Crystal record: Ta4NiIr7 (C2/m)

This crystal was built from TaIr2 (Cmmm) by replacing 12.5% of the Ir by Ni in an ordered pattern.

Method
Structure relaxed by r2SCAN in a DFT program. Relaxed separately: the hybrid HSE06 and PBEsol.

Computing times, on virtual CPUs of a shared AMD EPYC server
Method | k-points | One run
r2SCAN | 6×6×5 | 91 s on 1 CPU
PBEsol | 6×6×5 | 60 s on 1 CPU
r2SCAN+rVV10 | 6×6×5 | 52 s on 1 CPU
HSE06 | 6×6×5 | 73 s on 8 CPUs
One run is the wall time to compute the 12-atom cell from scratch, at fixed geometry with those k-points, plus any analysis of its bands, orbitals and charges, which differs between methods.

The properties listed below are for a state with no moment on Ni. HSE06 tends to make a metal's bands too wide and its moments too large, so a GGA is often nearer to measurement. The density of states is a broadened average over interpolated bands, and can be 20% or more from the value at the Fermi level itself.

Structure
The crystal is monoclinic (C2/m). Its primitive cell in POSCAR format:
Ta4NiIr7
1.0
3.9349 0.0014 3.8048
-3.9349 -0.0014 3.8048
1.9654 -6.0026 0
Ta Ni Ir
4 1 7
Direct
0.17 0.83 0.3101
0.6743 0.3257 0.3128
0.3257 0.6743 0.6872
0.83 0.17 0.6899
0 0 0
0.5 0.5 0
0.5 0 0
0 0.5 0
0.3311 0.1667 0.6691
0.8333 0.6689 0.6691
0.6689 0.8333 0.3309
0.1667 0.3311 0.3309

Stability
At 0 K, r2SCAN finds no imaginary vibration at the zone centre. Its r2SCAN energy of mixing from TaIr2 and TaNi2 in the Cmmm structure is −12 meV/atom.

Properties
Property | r2SCAN | HSE06 | PBEsol
Formation energy (eV/atom) | −0.653 | −0.747 | −0.599
Volume per atom (Å³) | 14.98 | 14.86 | 14.80
Bulk modulus (GPa) | n/a | n/a | 319
Density of states within 0.4 eV of E_F (states/eV per atom) | 0.54 | 0.37 | 0.58
Shear modulus (GPa) | n/a | n/a | 144
Debye temperature from elasticity (K) | n/a | n/a | 365

It has no band gap in r2SCAN, and the states at the Fermi level are mainly Ir d and Ta d. It has none in HSE06 either.